Relaxed structures: CaV2O6

Films of CaV2O6 with (001) faces were cut to different thicknesses. Each has the bulk's composition, and bare surfaces. Indices refer to the conventional cell of the ordered crystal (C2/c). The in-plane lattice was held at the bulk's, and all atoms relaxed.

CaV2O6 (C2/c), relaxed in r2SCAN+D3(BJ):
{"group": "C2/c", "cell": {"a": 10.535, "b": 9.691, "c": 5.874, "beta": 110.05}, "sites": [["Ca", "4e", 0, 0.1069, 0.75], ["O", "8f", 0.1308, 0.0692, 0.156], ["O", "8f", 0.1386, 0.494, 0.9502], ["O", "8f", 0.1549, 0.2571, 0.7005], ["V", "8f", 0.2008, 0.4192, 0.7334]]}

The (001) surface of CaV2O6 (C2/c), 5.6 Å film, relaxed in HSE06:
18
Lattice="7.2454 0.0118 0 -0.5075 7.2276 0 0 0 18.0696" pbc="T T F"
O 1.761 5.66 5.366
O 3.99 6.377 6.619
V 2.539 5.618 6.723
O 2.777 3.908 7.401
O 1.806 6.674 8.083
O -0.295 4.992 8.579
Ca 4.239 7.203 8.687
O 4.55 2.318 8.989
V 3.412 3.601 8.977
O 7.003 0.44 9.08
V 0.388 6.373 9.092
Ca 6.806 2.782 9.382
O 4.096 4.982 9.491
O 1.995 3.299 9.987
O 1.023 6.065 10.669
V 1.261 4.355 11.346
O -0.19 3.597 11.451
O 2.039 4.314 12.704

The (001) surface of CaV2O6 (C2/c), 5.6 Å film, relaxed in PBEsol:
18
Lattice="7.2014 0.0001 0 -0.516 7.1829 0 0 0 18.0696" pbc="T T F"
O 1.728 5.641 5.367
O 3.999 6.307 6.623
V 2.518 5.571 6.74
O 2.735 3.845 7.378
O 1.82 6.66 8.091
O -0.302 4.962 8.583
Ca 4.23 7.128 8.674
O 4.513 2.259 8.984
V 3.366 3.547 8.968
O 6.965 0.463 9.086
V 0.395 6.358 9.102
Ca 6.732 2.777 9.395
O 4.063 4.942 9.486
O 1.941 3.245 9.979
O 1.026 6.06 10.692
V 1.244 4.333 11.33
O -0.237 3.598 11.447
O 2.033 4.264 12.703

The (001) surface of CaV2O6 (C2/c), 5.6 Å film, relaxed in r2SCAN:
18
Lattice="7.2065 -0.0114 0 -0.5279 7.1872 0 0 0 18.0696" pbc="T T F"
O 1.735 5.62 5.342
O 4.001 6.274 6.612
V 2.513 5.56 6.717
O 2.702 3.841 7.399
O 1.816 6.664 8.067
O -0.308 4.982 8.568
Ca 4.221 7.114 8.684
O 4.498 2.247 8.987
V 3.351 3.533 8.982
O 6.985 0.458 9.083
V 0.397 6.37 9.088
Ca 6.734 2.778 9.386
O 4.056 4.921 9.501
O 1.931 3.239 10.003
O 1.046 6.062 10.671
V 1.235 4.343 11.353
O -0.253 3.629 11.457
O 2.013 4.283 12.727

The (001) surface of CaV2O6 (C2/c), 5.6 Å film, relaxed in r2SCAN+D3(BJ):
18
Lattice="7.1582 -0.0416 0 -0.5545 7.1369 0 0 0 18.0696" pbc="T T F"
O 1.693 5.525 5.328
O 3.971 6.151 6.59
V 2.468 5.473 6.704
O 2.624 3.763 7.418
O 1.799 6.619 8.033
O -0.333 4.97 8.57
Ca 4.191 7.016 8.655
O 4.433 2.176 8.998
V 3.289 3.463 8.994
O 6.961 0.46 9.072
V 0.392 6.352 9.076
Ca 6.649 2.757 9.415
O 4.015 4.845 9.5
O 1.882 3.196 10.036
O 1.058 6.052 10.652
V 1.213 4.343 11.366
O 6.868 3.623 11.48
O 1.989 4.291 12.741

The (001) surface of CaV2O6 (C2/c), 8.3 Å film, relaxed in HSE06:
27
Lattice="7.2454 0.0118 0 -0.5075 7.2276 0 0 0 20.8513" pbc="T T F"
O 0.034 6.625 6.498
O 3.126 0.02 6.821
O 4.408 2.631 7.048
O 2.1 4.556 7.04
Ca 5.392 0.325 7.101
O 4.739 5.269 7.252
V 1.42 6.237 7.254
V 3.734 4.036 7.569
O 1.073 6.496 9.011
O 6.312 0.551 9.228
O 3.654 3.891 9.367
V -0.388 6.618 9.948
O 6.283 5.106 10.135
Ca 6.35 2.731 10.426
O 1.478 2.823 10.716
V 2.957 3.505 10.903
O 0.454 0.114 11.485
O 4.178 2.537 11.624
O 2.731 4.954 11.84
V 0.593 0.204 13.283
O 1.751 1.294 13.599
V 2.447 5.281 13.597
O 6.389 0.787 13.803
Ca 4.019 1.603 13.75
O 0.722 5.839 13.811
O 3.369 6.549 14.03
O 2.933 3.926 14.353

The (001) surface of CaV2O6 (C2/c), 8.3 Å film, relaxed in PBEsol:
27
Lattice="7.2014 0.0001 0 -0.516 7.1829 0 0 0 20.8513" pbc="T T F"
O -0.008 6.621 6.512
O 3.139 0.029 6.8
O 2.077 4.514 6.987
Ca 5.396 0.33 7.1
O 4.413 2.585 7.076
V 1.408 6.199 7.244
O 4.715 5.256 7.277
V 3.701 4.003 7.574
O 1.095 6.436 9.009
O 6.272 0.545 9.228
O 3.563 3.871 9.366
V -0.391 6.547 9.928
O 6.223 5.005 10.093
Ca 6.282 2.677 10.426
O 1.407 2.785 10.759
V 2.903 3.481 10.923
O 0.467 0.051 11.485
O 4.157 2.514 11.623
O 2.686 4.955 11.842
V 0.588 0.197 13.278
O 1.765 1.299 13.574
V 2.427 5.25 13.607
O 6.325 0.806 13.775
Ca 4.005 1.625 13.752
O 0.699 5.797 13.864
O 3.35 6.535 14.052
O 2.949 3.869 14.339

The (001) surface of CaV2O6 (C2/c), 8.3 Å film, relaxed in r2SCAN:
27
Lattice="7.2065 -0.0114 0 -0.5279 7.1872 0 0 0 20.8513" pbc="T T F"
O -0.006 6.593 6.509
O 3.142 0.004 6.789
O 2.074 4.494 7.025
Ca 5.415 0.316 7.062
O 4.417 2.57 7.053
O 4.722 5.23 7.26
V 1.405 6.186 7.251
V 3.716 3.981 7.573
O 1.089 6.447 9.017
O 6.275 0.525 9.205
O 3.625 3.841 9.373
V -0.402 6.566 9.932
O 6.225 5.016 10.119
Ca 6.274 2.66 10.426
O 1.422 2.791 10.732
V 2.914 3.479 10.919
O 0.436 0.114 11.479
O 4.145 2.508 11.646
O 2.689 4.958 11.834
V 0.569 0.214 13.278
O 1.743 1.307 13.592
V 2.406 5.254 13.6
O 6.318 0.8 13.798
Ca 3.998 1.634 13.789
O 0.67 5.801 13.826
O 3.322 6.532 14.063
O 2.913 3.876 14.343

The (001) surface of CaV2O6 (C2/c), 8.3 Å film, relaxed in r2SCAN+D3(BJ):
27
Lattice="7.1582 -0.0416 0 -0.5545 7.1369 0 0 0 20.8513" pbc="T T F"
O -0.032 6.537 6.517
O 3.137 -0.017 6.782
Ca 5.405 0.3 7.043
O 4.387 2.521 7.035
O 2.033 4.43 7.049
O 4.68 5.172 7.262
V 1.375 6.127 7.264
V 3.682 3.92 7.577
O 1.069 6.413 9.03
O 6.222 0.494 9.192
O 3.619 3.765 9.375
V -0.431 6.527 9.931
O 6.158 4.948 10.125
Ca 6.204 2.596 10.426
O 1.395 2.76 10.727
V 2.889 3.438 10.92
O 0.398 0.143 11.476
O 4.106 2.463 11.66
O 2.667 4.926 11.822
V 0.547 0.216 13.275
O 1.725 1.301 13.589
V 2.36 5.21 13.587
O 6.26 0.778 13.816
Ca 3.971 1.634 13.809
O 0.62 5.745 13.803
O 3.264 6.486 14.069
O 2.869 3.836 14.335

The (001) surface of CaV2O6 (C2/c), 11.1 Å film, relaxed in r2SCAN+D3(BJ):
36
Lattice="7.1582 -0.0416 0 -0.5545 7.1369 0 0 0 23.633" pbc="T T F"
O 0.075 6.369 6.492
O 2.687 6.989 6.793
O 2.177 4.267 7.02
Ca 5.479 0.159 7.197
V 1.479 5.963 7.239
O 4.79 5.033 7.362
O 4.573 2.375 7.752
V 3.749 3.859 7.795
O 1.154 6.192 8.996
O 6.314 0.248 9.319
O 3.396 4.122 9.517
V -0.294 6.311 9.986
O 1.154 2.489 10.149
O 6.21 4.776 10.103
Ca 5.879 2.472 10.157
V 2.508 3.202 10.738
O 3.67 2.101 11.259
O 0.159 6.854 11.606
O 2.062 4.321 12.027
O 6.263 1.896 12.374
V 0.267 0.837 12.895
O 1.621 1.55 13.484
Ca 4.053 1.524 13.476
O 3.169 6.357 13.53
V 2.514 4.864 13.647
O 5.982 7.012 14.116
O 3.619 3.749 14.314
O 1.066 4.983 14.637
V 6.184 0.137 15.838
O 5.36 1.622 15.881
O 4.588 6.101 16.271
Ca 4.453 3.838 16.436
V 0.741 5.212 16.394
O 0.043 6.908 16.613
O 6.691 4.145 16.84
O 2.145 4.806 17.141
